Relaxed structures: Hf2N2Se

In Hf2N2Se, one Se atom in 5 was replaced by P or Bi. All runs used one cell of 25 atoms, in which the atoms and the lattice relaxed.

Hf2N2Se (Immm), relaxed in HSE06:
{"group": "Immm", "cell": {"a": 3.576, "b": 4.113, "c": 11.907}, "sites": [["Hf", "4i", 0, 0, 0.1777], ["N", "4j", 0, 0.5, 0.2258], ["Se", "2b", 0, 0.5, 0.5]]}

Hf2N2Se (Immm), relaxed in r2SCAN+D3(BJ):
{"group": "Immm", "cell": {"a": 3.563, "b": 4.107, "c": 11.828}, "sites": [["Hf", "4i", 0, 0, 0.1774], ["N", "4j", 0, 0.5, 0.2247], ["Se", "2b", 0, 0.5, 0.5]]}

Hf2N2Se (Immm), relaxed in HISS:
{"group": "Immm", "cell": {"a": 3.571, "b": 4.095, "c": 11.891}, "sites": [["Hf", "4i", 0, 0, 0.1775], ["N", "4j", 0, 0.5, 0.2263], ["Se", "2b", 0, 0.5, 0.5]]}

P substituting for Se in Hf2N2Se (Immm), 1 in 5, spin-polarized, relaxed in HSE06:
{"group": "C2/m", "cell": {"a": 11.484, "b": 11.908, "c": 8.242, "beta": 129.29}, "sites": [["Hf", "4g", 0, 0.3221, 0], ["Hf", "8j", 0.0996, 0.1772, 0.4019], ["Hf", "8j", 0.2007, 0.323, 0.8006], ["N", "4h", 0, 0.2761, 0.5], ["N", "8j", 0.0994, 0.2262, 0.8988], ["N", "8j", 0.2004, 0.2734, 0.2995], ["P", "2c", 0, 0, 0.5], ["Se", "4i", 0.1325, 0.5, 0.951], ["Se", "4i", 0.2141, 0, 0.3197]]}

P substituting for Se in Hf2N2Se (Immm), 1 in 5, spin-polarized, relaxed in PBEsol:
{"group": "C2/m", "cell": {"a": 11.389, "b": 11.783, "c": 8.179, "beta": 129.03}, "sites": [["Hf", "4g", 0, 0.3224, 0], ["Hf", "8j", 0.0994, 0.1761, 0.4028], ["Hf", "8j", 0.2008, 0.3236, 0.8007], ["N", "4h", 0, 0.2775, 0.5], ["N", "8j", 0.0992, 0.2249, 0.8986], ["N", "8j", 0.2003, 0.274, 0.2993], ["P", "2c", 0, 0, 0.5], ["Se", "4i", 0.1465, 0.5, 0.9732], ["Se", "4i", 0.2254, 0, 0.3355]]}

P substituting for Se in Hf2N2Se (Immm), 1 in 5, spin-polarized, relaxed in r2SCAN:
{"group": "C2/m", "cell": {"a": 11.48, "b": 11.884, "c": 8.241, "beta": 129.23}, "sites": [["Hf", "4g", 0, 0.322, 0], ["Hf", "8j", 0.0995, 0.1769, 0.4021], ["Hf", "8j", 0.2007, 0.3231, 0.8005], ["N", "4h", 0, 0.2767, 0.5], ["N", "8j", 0.0994, 0.2255, 0.8988], ["N", "8j", 0.2004, 0.2741, 0.2995], ["P", "2c", 0, 0, 0.5], ["Se", "4i", 0.129, 0.5, 0.9457], ["Se", "4i", 0.2124, 0, 0.317]]}

P substituting for Se in Hf2N2Se (Immm), 1 in 5, spin-polarized, relaxed in r2SCAN+D3(BJ):
{"group": "C2/m", "cell": {"a": 11.444, "b": 11.829, "c": 8.215, "beta": 129.21}, "sites": [["Hf", "4g", 0, 0.3224, 0], ["Hf", "8j", 0.0995, 0.1766, 0.4022], ["Hf", "8j", 0.2007, 0.3234, 0.8006], ["N", "4h", 0, 0.2772, 0.5], ["N", "8j", 0.0994, 0.2251, 0.8988], ["N", "8j", 0.2004, 0.2744, 0.2995], ["P", "2c", 0, 0, 0.5], ["Se", "4i", 0.1332, 0.5, 0.9521], ["Se", "4i", 0.2145, 0, 0.3203]]}

P substituting for Se in Hf2N2Se (Immm), 1 in 5, spin-polarized, relaxed in HISS:
{"group": "C2/m", "cell": {"a": 11.468, "b": 11.892, "c": 8.228, "beta": 129.41}, "sites": [["Hf", "4g", 0, 0.3222, 0], ["Hf", "8j", 0.0996, 0.1772, 0.4017], ["Hf", "8j", 0.2006, 0.3231, 0.8005], ["N", "4h", 0, 0.2755, 0.5], ["N", "8j", 0.0995, 0.2266, 0.8989], ["N", "8j", 0.2004, 0.2731, 0.2995], ["P", "2c", 0, 0, 0.5], ["Se", "4i", 0.1284, 0.5, 0.9446], ["Se", "4i", 0.2118, 0, 0.3163]]}

Bi substituting for Se in Hf2N2Se (Immm), 1 in 5, spin-polarized, relaxed in HSE06:
{"group": "C2/m", "cell": {"a": 11.6, "b": 12.17, "c": 8.314, "beta": 129.86}, "sites": [["Bi", "2c", 0, 0, 0.5], ["Hf", "4g", 0, 0.325, 0], ["Hf", "8j", 0.0986, 0.186, 0.3972], ["Hf", "8j", 0.203, 0.3243, 0.8026], ["N", "4h", 0, 0.2804, 0.5], ["N", "8j", 0.1001, 0.2327, 0.9001], ["N", "8j", 0.201, 0.273, 0.2977], ["Se", "4i", 0.1309, 0.5, 0.9495], ["Se", "4i", 0.2047, 0, 0.3043]]}

Bi substituting for Se in Hf2N2Se (Immm), 1 in 5, spin-polarized, relaxed in PBEsol:
{"group": "C2/m", "cell": {"a": 11.515, "b": 12.043, "c": 8.26, "beta": 129.58}, "sites": [["Bi", "2c", 0, 0, 0.5], ["Hf", "4g", 0, 0.3259, 0], ["Hf", "8j", 0.0984, 0.1866, 0.3972], ["Hf", "8j", 0.2035, 0.3249, 0.8031], ["N", "4h", 0, 0.283, 0.5], ["N", "8j", 0.1002, 0.2321, 0.9002], ["N", "8j", 0.2011, 0.2745, 0.2973], ["Se", "4i", 0.1417, 0.5, 0.9659], ["Se", "4i", 0.2026, 0, 0.3035]]}

Bi substituting for Se in Hf2N2Se (Immm), 1 in 5, spin-polarized, relaxed in r2SCAN:
{"group": "C2/m", "cell": {"a": 11.596, "b": 12.147, "c": 8.313, "beta": 129.79}, "sites": [["Bi", "2c", 0, 0, 0.5], ["Hf", "4g", 0, 0.3249, 0], ["Hf", "8j", 0.0986, 0.186, 0.3972], ["Hf", "8j", 0.203, 0.3244, 0.8025], ["N", "4h", 0, 0.281, 0.5], ["N", "8j", 0.1002, 0.2319, 0.9002], ["N", "8j", 0.201, 0.2736, 0.2976], ["Se", "4i", 0.1274, 0.5, 0.9441], ["Se", "4i", 0.2042, 0, 0.3036]]}

Bi substituting for Se in Hf2N2Se (Immm), 1 in 5, spin-polarized, relaxed in r2SCAN+D3(BJ):
{"group": "C2/m", "cell": {"a": 11.562, "b": 12.089, "c": 8.289, "beta": 129.76}, "sites": [["Bi", "2c", 0, 0, 0.5], ["Hf", "4g", 0, 0.3253, 0], ["Hf", "8j", 0.0986, 0.1858, 0.3971], ["Hf", "8j", 0.203, 0.3248, 0.8025], ["N", "4h", 0, 0.2817, 0.5], ["N", "8j", 0.1002, 0.2317, 0.9002], ["N", "8j", 0.2011, 0.2741, 0.2976], ["Se", "4i", 0.1288, 0.5, 0.946], ["Se", "4i", 0.2032, 0, 0.303]]}

Bi substituting for Se in Hf2N2Se (Immm), 1 in 5, spin-polarized, relaxed in HISS:
{"group": "C2/m", "cell": {"a": 11.582, "b": 12.154, "c": 8.298, "beta": 130.0}, "sites": [["Bi", "2c", 0, 0, 0.5], ["Hf", "4g", 0, 0.325, 0], ["Hf", "8j", 0.0987, 0.1856, 0.3972], ["Hf", "8j", 0.2028, 0.3244, 0.8025], ["N", "4h", 0, 0.2795, 0.5], ["N", "8j", 0.1001, 0.2329, 0.9002], ["N", "8j", 0.2009, 0.2724, 0.2978], ["Se", "4i", 0.128, 0.5, 0.9451], ["Se", "4i", 0.205, 0, 0.3042]]}
